Relaxed structures: Lu2GeSiO7

In Lu2GeSiO7, one Si atom in 4 was replaced by Ga or Sn. All runs used one cell of 44 atoms, in which the atoms and the lattice relaxed.

Lu2GeSiO7 (Cm), relaxed in r2SCAN+rVV10:
{"group": "Cm", "cell": {"a": 6.803, "b": 8.869, "c": 4.824, "beta": 102.1}, "sites": [["Ge", "2a", 0.2268, 0, 0.41], ["Lu", "4b", 0.0013, 0.3062, 0.9988], ["O", "2a", 0.1043, 0.5, 0.2925], ["O", "2a", 0.3907, 0, 0.7366], ["O", "2a", 0.4885, 0.5, 0.4897], ["O", "4b", 0.2428, 0.1626, 0.214], ["O", "4b", 0.2637, 0.3488, 0.7792], ["Si", "2a", 0.2742, 0.5, 0.5873]]}

Ga substituting for Si in Lu2GeSiO7 (Cm), 1 in 4, spin-polarized, relaxed in HSE06:
44
Lattice="-4.4018 4.5198 4.8393 -4.4018 -4.5198 4.8393 4.7627 0 9.523" pbc="T T T"
O -0.583 0 2.334
Si -2.12 0 2.859
O -2.351 -1.339 3.782
O -2.351 1.339 3.782
Lu -4.385 -1.69 4.866
Lu -4.385 1.69 4.866
O -2.979 -3.069 5.837
O 0.428 -1.422 5.773
O 0.428 1.422 5.773
O -2.979 3.069 5.837
O 2.781 0 6.005
O -3.906 0 6.258
Ge 0.126 0 6.749
O -1.516 0 7.341
Si -3.115 0 7.666
Ga 3.595 0 7.746
O 1.073 0 8.214
O -6 0 8.408
O -3.429 -1.339 8.553
O -3.429 1.339 8.553
Lu -2.016 -2.728 9.473
Lu -2.016 2.728 9.473
Lu 1.408 -1.771 9.612
Lu -5.417 -1.725 9.631
Lu -5.417 1.725 9.631
Lu 1.408 1.771 9.612
O -0.648 -1.424 10.552
O -0.648 1.424 10.552
O -4.969 0 11.038
O 1.765 0 10.993
Ge -0.904 0 11.538
Ge -7.704 0 11.589
O -2.579 0 12.021
Si -4.137 0 12.45
O -6.902 0 13.126
O -0.086 0 13.071
O -4.413 -1.353 13.35
O -4.413 1.353 13.35
O -1.041 -2.981 13.464
O -1.041 2.981 13.464
O -1.567 -1.449 15.475
O -1.567 1.449 15.475
Ge -1.969 0 16.348
O -3.696 0 16.419

Ga substituting for Si in Lu2GeSiO7 (Cm), 1 in 4, spin-polarized, relaxed in PBEsol:
44
Lattice="-4.364 4.4738 4.8139 -4.364 -4.4738 4.8139 4.7876 0 9.5328" pbc="T T T"
O -0.568 0 2.314
Si -2.107 0 2.843
O -2.344 -1.349 3.757
O -2.344 1.349 3.757
Lu -4.337 -1.7 4.836
Lu -4.337 1.7 4.836
O -2.932 -3.019 5.808
O 0.398 -1.485 5.778
O 0.398 1.485 5.778
O -2.932 3.019 5.808
O 2.501 0 6.078
O -3.842 0 6.223
Ge 0.285 0 6.711
O -1.422 0 7.282
Si -3.011 0 7.642
Ga 3.581 0 7.582
O 1.028 0 8.322
O -5.921 0 8.37
O -3.351 -1.343 8.538
O -3.351 1.343 8.538
Lu -1.975 -2.742 9.538
Lu -1.975 2.742 9.538
Lu 1.438 -1.782 9.605
Lu -5.348 -1.711 9.583
Lu -5.348 1.711 9.583
Lu 1.438 1.782 9.605
O -0.562 -1.451 10.579
O -0.562 1.451 10.579
O -4.934 0 11.003
O 1.798 0 10.975
Ge -7.592 0 11.547
Ge -0.831 0 11.534
O -2.521 0 11.977
Si -4.088 0 12.419
O -6.807 0 13.099
O -0.011 0 13.08
O -4.341 -1.354 13.334
O -4.341 1.354 13.334
O -0.981 -2.963 13.402
O -0.981 2.963 13.402
O -1.448 -1.471 15.453
O -1.448 1.471 15.453
O -3.591 0 16.261
Ge -1.862 0 16.317

Ga substituting for Si in Lu2GeSiO7 (Cm), 1 in 4, spin-polarized, relaxed in r2SCAN:
44
Lattice="-4.395 4.4958 4.8336 -4.395 -4.4958 4.8336 4.7553 0 9.5117" pbc="T T T"
O -0.583 0 2.316
Si -2.117 0 2.847
O -2.349 -1.338 3.773
O -2.349 1.338 3.773
Lu -4.375 -1.69 4.856
Lu -4.375 1.69 4.856
O -2.965 -3.042 5.832
O 0.426 -1.427 5.776
O 0.426 1.427 5.776
O -2.965 3.042 5.832
O 2.747 0 5.984
O -3.902 0 6.248
Ge 0.136 0 6.75
O -1.509 0 7.342
Si -3.109 0 7.658
Ga 3.549 0 7.703
O 1.074 0 8.222
O -5.998 0 8.404
O -3.43 -1.34 8.546
O -3.43 1.34 8.546
Lu -2.008 -2.723 9.478
Lu -2.008 2.723 9.478
Lu 1.404 -1.769 9.6
Lu -5.405 -1.722 9.619
Lu -5.405 1.722 9.619
Lu 1.404 1.769 9.6
O -0.638 -1.427 10.546
O -0.638 1.427 10.546
O -4.964 0 11.019
O 1.755 0 10.973
Ge -0.895 0 11.529
Ge -7.685 0 11.575
O -2.571 0 12.008
Si -4.131 0 12.431
O -6.891 0 13.114
O -0.079 0 13.065
O -4.408 -1.353 13.332
O -4.408 1.353 13.332
O -1.046 -2.956 13.431
O -1.046 2.956 13.431
O -1.555 -1.454 15.462
O -1.555 1.454 15.462
Ge -1.959 0 16.327
O -3.693 0 16.402

Ga substituting for Si in Lu2GeSiO7 (Cm), 1 in 4, spin-polarized, relaxed in r2SCAN+rVV10:
44
Lattice="-4.3808 4.4721 4.8128 -4.3808 -4.4721 4.8128 4.7644 0 9.4931" pbc="T T T"
O -0.584 0 2.287
Si -2.115 0 2.827
O -2.342 -1.336 3.753
O -2.342 1.336 3.753
Lu -4.357 -1.689 4.837
Lu -4.357 1.689 4.837
O -2.941 -3.015 5.825
O 0.438 -1.426 5.77
O 0.438 1.426 5.77
O -2.941 3.015 5.825
O 2.744 0 5.967
O -3.882 0 6.218
Ge 0.15 0 6.742
O -1.492 0 7.336
Si -3.096 0 7.628
Ga 3.56 0 7.673
O 1.091 0 8.209
O -5.991 0 8.382
O -3.421 -1.339 8.513
O -3.421 1.339 8.513
Lu -1.991 -2.7 9.449
Lu -1.991 2.7 9.449
Lu 1.419 -1.769 9.575
Lu -5.382 -1.721 9.584
Lu -5.382 1.721 9.584
Lu 1.419 1.769 9.575
O -0.615 -1.426 10.521
O -0.615 1.426 10.521
O 1.761 0 10.94
O -4.938 0 10.975
Ge -7.652 0 11.536
Ge -0.866 0 11.502
O -2.544 0 11.975
Si -4.106 0 12.385
O -0.055 0 13.037
O -6.867 0 13.076
O -4.386 -1.353 13.282
O -4.386 1.353 13.282
O -1.022 -2.933 13.377
O -1.022 2.933 13.377
O -1.516 -1.458 15.429
O -1.516 1.458 15.429
O -3.664 0 16.31
Ge -1.927 0 16.282

Sn substituting for Si in Lu2GeSiO7 (Cm), 1 in 4, relaxed in HSE06:
44
Lattice="-4.3994 4.511 4.8602 -4.3994 -4.511 4.8602 4.8123 0 9.6116" pbc="T T T"
O -0.596 0 2.288
Si -2.119 0 2.854
O -2.343 -1.338 3.781
O -2.343 1.338 3.781
Lu -4.349 -1.666 4.905
Lu -4.349 1.666 4.905
O -2.975 -3.072 5.833
O 0.381 -1.449 5.831
O 0.381 1.449 5.831
O -2.975 3.072 5.833
O 2.642 0 5.927
O -3.816 0 6.295
Ge 0.195 0 6.785
O -1.43 0 7.481
Si -3.047 0 7.732
Sn 3.449 0 7.667
O 1.187 0 8.271
O -5.927 0 8.455
O -3.403 -1.343 8.598
O -3.403 1.343 8.598
Lu -2.004 -2.765 9.537
Lu -2.004 2.765 9.537
Lu 1.414 -1.815 9.747
Lu -5.39 -1.72 9.687
Lu -5.39 1.72 9.687
Lu 1.414 1.815 9.747
O -0.618 -1.441 10.665
O -0.618 1.441 10.665
O -4.935 0 11.115
O 1.798 0 11.079
Ge -7.702 0 11.62
Ge -0.868 0 11.64
O -2.54 0 12.116
Si -4.103 0 12.53
O -6.908 0 13.151
O -0.036 0 13.174
O -4.369 -1.35 13.442
O -4.369 1.35 13.442
O -1.022 -2.9 13.571
O -1.022 2.9 13.571
O -1.491 -1.445 15.604
O -1.491 1.445 15.604
Ge -1.853 0 16.503
O -3.57 0 16.609

Sn substituting for Si in Lu2GeSiO7 (Cm), 1 in 4, relaxed in PBEsol:
44
Lattice="-4.3681 4.4837 4.8535 -4.3681 -4.4837 4.8535 4.8012 0 9.6195" pbc="T T T"
O -0.602 0 2.241
Si -2.119 0 2.844
O -2.325 -1.345 3.781
O -2.325 1.345 3.781
Lu -4.306 -1.66 4.907
Lu -4.306 1.66 4.907
O -2.93 -3.029 5.843
O 0.391 -1.471 5.836
O 0.391 1.471 5.836
O -2.93 3.029 5.843
O 2.565 0 5.944
O -3.795 0 6.285
Ge 0.246 0 6.786
O -1.391 0 7.502
Si -3.015 0 7.726
Sn 3.455 0 7.662
O 1.209 0 8.309
O -5.924 0 8.464
O -3.388 -1.347 8.596
O -3.388 1.347 8.596
Lu -1.984 -2.733 9.54
Lu -1.984 2.733 9.54
Lu 1.42 -1.816 9.747
Lu -5.349 -1.714 9.676
Lu -5.349 1.714 9.676
Lu 1.42 1.816 9.747
O -0.592 -1.456 10.668
O -0.592 1.456 10.668
O -4.907 0 11.098
O 1.766 0 11.077
Ge -7.625 0 11.618
Ge -0.817 0 11.647
O -2.499 0 12.127
Si -4.074 0 12.524
O -6.845 0 13.167
O 0.01 0 13.196
O -4.339 -1.359 13.44
O -4.339 1.359 13.44
O -0.982 -2.862 13.564
O -0.982 2.862 13.564
O -1.436 -1.468 15.612
O -1.436 1.468 15.612
O -3.554 0 16.44
Ge -1.813 0 16.489

Sn substituting for Si in Lu2GeSiO7 (Cm), 1 in 4, relaxed in r2SCAN:
44
Lattice="-4.3892 4.4854 4.8513 -4.3892 -4.4854 4.8513 4.8188 0 9.6101" pbc="T T T"
O -0.598 0 2.261
Si -2.116 0 2.839
O -2.338 -1.337 3.77
O -2.338 1.337 3.77
Lu -4.333 -1.661 4.898
Lu -4.333 1.661 4.898
O -2.953 -3.042 5.837
O 0.39 -1.452 5.838
O 0.39 1.452 5.838
O -2.953 3.042 5.837
O 2.633 0 5.917
O -3.797 0 6.28
Ge 0.21 0 6.792
O -1.415 0 7.499
Si -3.036 0 7.72
Sn 3.456 0 7.654
O 1.203 0 8.281
O -5.934 0 8.454
O -3.405 -1.342 8.585
O -3.405 1.342 8.585
Lu -1.992 -2.738 9.527
Lu -1.992 2.738 9.527
Lu 1.424 -1.816 9.743
Lu -5.375 -1.717 9.673
Lu -5.375 1.717 9.673
Lu 1.424 1.816 9.743
O -0.602 -1.444 10.661
O -0.602 1.444 10.661
O -4.917 0 11.095
O 1.799 0 11.067
Ge -7.676 0 11.608
Ge -0.845 0 11.638
O -2.519 0 12.11
Si -4.087 0 12.51
O -6.892 0 13.144
O -0.015 0 13.174
O -4.356 -1.351 13.422
O -4.356 1.351 13.422
O -1.002 -2.868 13.55
O -1.002 2.868 13.55
O -1.455 -1.452 15.603
O -1.455 1.452 15.603
O -3.556 0 16.524
Ge -1.83 0 16.489

Sn substituting for Si in Lu2GeSiO7 (Cm), 1 in 4, relaxed in r2SCAN+rVV10:
44
Lattice="-4.3722 4.4598 4.8301 -4.3722 -4.4598 4.8301 4.8297 0 9.5949" pbc="T T T"
O -0.599 0 2.225
Si -2.112 0 2.816
O -2.328 -1.335 3.749
O -2.328 1.335 3.749
Lu -4.311 -1.66 4.879
Lu -4.311 1.66 4.879
O -2.926 -3.014 5.831
O 0.403 -1.454 5.836
O 0.403 1.454 5.836
O -2.926 3.014 5.831
O 2.624 0 5.907
O -3.77 0 6.249
Ge 0.233 0 6.787
O -1.392 0 7.496
Sn 3.472 0 7.629
Si -3.016 0 7.69
O 1.221 0 8.275
O -5.933 0 8.432
O -3.394 -1.341 8.549
O -3.394 1.341 8.549
Lu -1.973 -2.712 9.5
Lu -1.973 2.712 9.5
Lu -5.347 -1.715 9.637
Lu -5.347 1.715 9.637
Lu 1.441 -1.815 9.719
Lu 1.441 1.815 9.719
O -0.576 -1.444 10.641
O -0.576 1.444 10.641
O 1.807 0 11.037
O -4.887 0 11.051
Ge -7.636 0 11.571
Ge -0.813 0 11.615
O -2.489 0 12.08
Si -4.059 0 12.465
O -6.865 0 13.109
O 0.015 0 13.149
O -4.331 -1.351 13.374
O -4.331 1.351 13.374
O -0.97 -2.844 13.501
O -0.97 2.844 13.501
O -1.408 -1.456 15.571
O -1.408 1.456 15.571
O -3.522 0 16.416
Ge -1.792 0 16.444
